Relaxed structures: ZnSnAs2

In ZnSnAs2, one Sn atom in 10 was replaced by Fe, Cu or Cd. All runs used one cell of 40 atoms, in which the atoms and the lattice relaxed.

ZnSnAs2 (I-42d), relaxed in r2SCAN50:
{"group": "I-42d", "cell": {"a": 5.827, "c": 11.65}, "sites": [["As", "8d", 0.2335, 0.25, 0.125], ["Sn", "4b", 0, 0, 0.5], ["Zn", "4a", 0, 0, 0]]}

Fe substituting for Sn in ZnSnAs2 (I-42d), 1 in 10, spin-polarized, relaxed in r2SCAN:
{"group": "I-4", "cell": {"a": 13.046, "c": 11.694}, "sites": [["As", "8g", 0.0402, 0.3545, 0.8754], ["As", "8g", 0.0421, 0.8514, 0.115], ["As", "8g", 0.0549, 0.8602, 0.6267], ["As", "8g", 0.0609, 0.3443, 0.3736], ["As", "8g", 0.2415, 0.7539, 0.8749], ["Fe", "2a", 0, 0, 0], ["Sn", "2c", 0, 0.5, 0.25], ["Sn", "8g", 0.0989, 0.7004, 0.5006], ["Sn", "8g", 0.1002, 0.1967, 0.7535], ["Zn", "2b", 0, 0, 0.5], ["Zn", "2d", 0, 0.5, 0.75], ["Zn", "8g", 0.0977, 0.1993, 0.2455], ["Zn", "8g", 0.0993, 0.7028, 0.0018]]}

Fe substituting for Sn in ZnSnAs2 (I-42d), 1 in 10, spin-polarized, relaxed in PBEsol:
{"group": "I-4", "cell": {"a": 12.973, "c": 11.647}, "sites": [["As", "8g", 0.0389, 0.3547, 0.8756], ["As", "8g", 0.0403, 0.8544, 0.1111], ["As", "8g", 0.0556, 0.8616, 0.6274], ["As", "8g", 0.0623, 0.3433, 0.373], ["As", "8g", 0.2409, 0.7544, 0.8752], ["Fe", "2a", 0, 0, 0], ["Sn", "2c", 0, 0.5, 0.25], ["Sn", "8g", 0.0984, 0.7004, 0.5011], ["Sn", "8g", 0.1005, 0.1959, 0.7542], ["Zn", "2b", 0, 0, 0.5], ["Zn", "2d", 0, 0.5, 0.75], ["Zn", "8g", 0.0969, 0.1992, 0.244], ["Zn", "8g", 0.0994, 0.7032, 0.0024]]}

Fe substituting for Sn in ZnSnAs2 (I-42d), 1 in 10, spin-polarized, relaxed in r2SCAN+rVV10:
{"group": "I-4", "cell": {"a": 12.99, "c": 11.643}, "sites": [["As", "8g", 0.0399, 0.3546, 0.8755], ["As", "8g", 0.0418, 0.8513, 0.1147], ["As", "8g", 0.0551, 0.8605, 0.6268], ["As", "8g", 0.0611, 0.3441, 0.3736], ["As", "8g", 0.2413, 0.7539, 0.8749], ["Fe", "2a", 0, 0, 0], ["Sn", "2c", 0, 0.5, 0.25], ["Sn", "8g", 0.0989, 0.7004, 0.5007], ["Sn", "8g", 0.1002, 0.1966, 0.7536], ["Zn", "2b", 0, 0, 0.5], ["Zn", "2d", 0, 0.5, 0.75], ["Zn", "8g", 0.0977, 0.1994, 0.2453], ["Zn", "8g", 0.0993, 0.7027, 0.0019]]}

Fe substituting for Sn in ZnSnAs2 (I-42d), 1 in 10, spin-polarized, relaxed in HSE06:
{"group": "I-4", "cell": {"a": 13.111, "c": 11.721}, "sites": [["As", "8g", 0.0415, 0.3537, 0.8752], ["As", "8g", 0.0436, 0.8509, 0.1168], ["As", "8g", 0.0543, 0.8584, 0.6264], ["As", "8g", 0.0591, 0.3453, 0.3742], ["As", "8g", 0.2424, 0.7535, 0.8748], ["Fe", "2a", 0, 0, 0], ["Sn", "2c", 0, 0.5, 0.25], ["Sn", "8g", 0.0995, 0.7002, 0.5003], ["Sn", "8g", 0.1005, 0.1971, 0.7529], ["Zn", "2b", 0, 0, 0.5], ["Zn", "2d", 0, 0.5, 0.75], ["Zn", "8g", 0.0973, 0.1994, 0.2462], ["Zn", "8g", 0.0991, 0.7026, 0.0022]]}

Cu substituting for Sn in ZnSnAs2 (I-42d), 1 in 10, relaxed in r2SCAN:
{"group": "I-4", "cell": {"a": 13.021, "c": 11.681}, "sites": [["As", "8g", 0.0399, 0.3534, 0.8745], ["As", "8g", 0.0404, 0.8549, 0.1143], ["As", "8g", 0.0548, 0.86, 0.6267], ["As", "8g", 0.0622, 0.3448, 0.3744], ["As", "8g", 0.2408, 0.7555, 0.8754], ["Cu", "2a", 0, 0, 0], ["Sn", "2c", 0, 0.5, 0.25], ["Sn", "8g", 0.0991, 0.6997, 0.5011], ["Sn", "8g", 0.102, 0.195, 0.7536], ["Zn", "2b", 0, 0, 0.5], ["Zn", "2d", 0, 0.5, 0.75], ["Zn", "8g", 0.0953, 0.1997, 0.2451], ["Zn", "8g", 0.0983, 0.7056, 0.0024]]}

Cu substituting for Sn in ZnSnAs2 (I-42d), 1 in 10, relaxed in PBEsol:
{"group": "I-4", "cell": {"a": 12.973, "c": 11.616}, "sites": [["As", "8g", 0.0387, 0.3537, 0.8744], ["As", "8g", 0.0395, 0.8549, 0.1124], ["As", "8g", 0.0554, 0.8611, 0.6273], ["As", "8g", 0.0629, 0.344, 0.3744], ["As", "8g", 0.2393, 0.7558, 0.8753], ["Cu", "2a", 0, 0, 0], ["Sn", "2c", 0, 0.5, 0.25], ["Sn", "8g", 0.0994, 0.6998, 0.501], ["Sn", "8g", 0.1026, 0.1944, 0.7541], ["Zn", "2b", 0, 0, 0.5], ["Zn", "2d", 0, 0.5, 0.75], ["Zn", "8g", 0.0944, 0.1998, 0.2445], ["Zn", "8g", 0.0982, 0.7053, 0.0034]]}

Cu substituting for Sn in ZnSnAs2 (I-42d), 1 in 10, relaxed in r2SCAN+rVV10:
{"group": "I-4", "cell": {"a": 12.968, "c": 11.625}, "sites": [["As", "8g", 0.0396, 0.3535, 0.8744], ["As", "8g", 0.0402, 0.8548, 0.1138], ["As", "8g", 0.055, 0.8602, 0.6269], ["As", "8g", 0.0624, 0.3446, 0.3744], ["As", "8g", 0.2405, 0.7555, 0.8754], ["Cu", "2a", 0, 0, 0], ["Sn", "2c", 0, 0.5, 0.25], ["Sn", "8g", 0.0991, 0.6997, 0.5011], ["Sn", "8g", 0.1022, 0.1947, 0.7538], ["Zn", "2b", 0, 0, 0.5], ["Zn", "2d", 0, 0.5, 0.75], ["Zn", "8g", 0.0951, 0.1997, 0.2449], ["Zn", "8g", 0.0983, 0.7055, 0.0026]]}

Cu substituting for Sn in ZnSnAs2 (I-42d), 1 in 10, relaxed in HSE06:
{"group": "I-4", "cell": {"a": 13.055, "c": 11.764}, "sites": [["As", "8g", 0.0411, 0.3529, 0.8749], ["As", "8g", 0.0414, 0.8551, 0.1159], ["As", "8g", 0.054, 0.8584, 0.6264], ["As", "8g", 0.0606, 0.3454, 0.3739], ["As", "8g", 0.2423, 0.7545, 0.8756], ["Cu", "2a", 0, 0, 0], ["Sn", "2c", 0, 0.5, 0.25], ["Sn", "8g", 0.0988, 0.6996, 0.5007], ["Sn", "8g", 0.1014, 0.1956, 0.7532], ["Zn", "2b", 0, 0, 0.5], ["Zn", "2d", 0, 0.5, 0.75], ["Zn", "8g", 0.0971, 0.1989, 0.2459], ["Zn", "8g", 0.0982, 0.7057, 0.0027]]}

Cd substituting for Sn in ZnSnAs2 (I-42d), 1 in 10, relaxed in r2SCAN:
{"group": "I-4", "cell": {"a": 13.102, "c": 11.732}, "sites": [["As", "8g", 0.041, 0.3538, 0.8741], ["As", "8g", 0.0448, 0.8404, 0.1252], ["As", "8g", 0.0544, 0.8597, 0.626], ["As", "8g", 0.0587, 0.3454, 0.3763], ["As", "8g", 0.2381, 0.7554, 0.8763], ["Cd", "2a", 0, 0, 0], ["Sn", "2c", 0, 0.5, 0.25], ["Sn", "8g", 0.1015, 0.7005, 0.5007], ["Sn", "8g", 0.1026, 0.1975, 0.7506], ["Zn", "2b", 0, 0, 0.5], ["Zn", "2d", 0, 0.5, 0.75], ["Zn", "8g", 0.0978, 0.7013, 0.0024], ["Zn", "8g", 0.0981, 0.2009, 0.2494]]}

Cd substituting for Sn in ZnSnAs2 (I-42d), 1 in 10, relaxed in PBEsol:
{"group": "I-4", "cell": {"a": 13.048, "c": 11.681}, "sites": [["As", "8g", 0.0402, 0.3542, 0.874], ["As", "8g", 0.044, 0.8405, 0.1239], ["As", "8g", 0.055, 0.8608, 0.6264], ["As", "8g", 0.0595, 0.3449, 0.3763], ["As", "8g", 0.2368, 0.7557, 0.8762], ["Cd", "2a", 0, 0, 0], ["Sn", "2c", 0, 0.5, 0.25], ["Sn", "8g", 0.1017, 0.7008, 0.5007], ["Sn", "8g", 0.1028, 0.1972, 0.7509], ["Zn", "2b", 0, 0, 0.5], ["Zn", "2d", 0, 0.5, 0.75], ["Zn", "8g", 0.0977, 0.7009, 0.0025], ["Zn", "8g", 0.0978, 0.2011, 0.2491]]}

Cd substituting for Sn in ZnSnAs2 (I-42d), 1 in 10, relaxed in r2SCAN+rVV10:
{"group": "I-4", "cell": {"a": 13.046, "c": 11.676}, "sites": [["As", "8g", 0.0409, 0.3539, 0.874], ["As", "8g", 0.0445, 0.8403, 0.1249], ["As", "8g", 0.0546, 0.86, 0.6261], ["As", "8g", 0.0589, 0.3453, 0.3763], ["As", "8g", 0.2377, 0.7554, 0.8762], ["Cd", "2a", 0, 0, 0], ["Sn", "2c", 0, 0.5, 0.25], ["Sn", "8g", 0.1016, 0.7006, 0.5007], ["Sn", "8g", 0.1026, 0.1974, 0.7508], ["Zn", "2b", 0, 0, 0.5], ["Zn", "2d", 0, 0.5, 0.75], ["Zn", "8g", 0.0977, 0.701, 0.0023], ["Zn", "8g", 0.0981, 0.201, 0.2493]]}

Cd substituting for Sn in ZnSnAs2 (I-42d), 1 in 10, relaxed in HSE06:
{"group": "I-4", "cell": {"a": 13.13, "c": 11.815}, "sites": [["As", "8g", 0.0421, 0.3531, 0.8741], ["As", "8g", 0.0457, 0.8415, 0.1265], ["As", "8g", 0.0536, 0.858, 0.6256], ["As", "8g", 0.0575, 0.3464, 0.3762], ["As", "8g", 0.2394, 0.7551, 0.8765], ["Cd", "2a", 0, 0, 0], ["Sn", "2c", 0, 0.5, 0.25], ["Sn", "8g", 0.1014, 0.7001, 0.5006], ["Sn", "8g", 0.1026, 0.198, 0.75], ["Zn", "2b", 0, 0, 0.5], ["Zn", "2d", 0, 0.5, 0.75], ["Zn", "8g", 0.0977, 0.7018, 0.0025], ["Zn", "8g", 0.0984, 0.2006, 0.25]]}
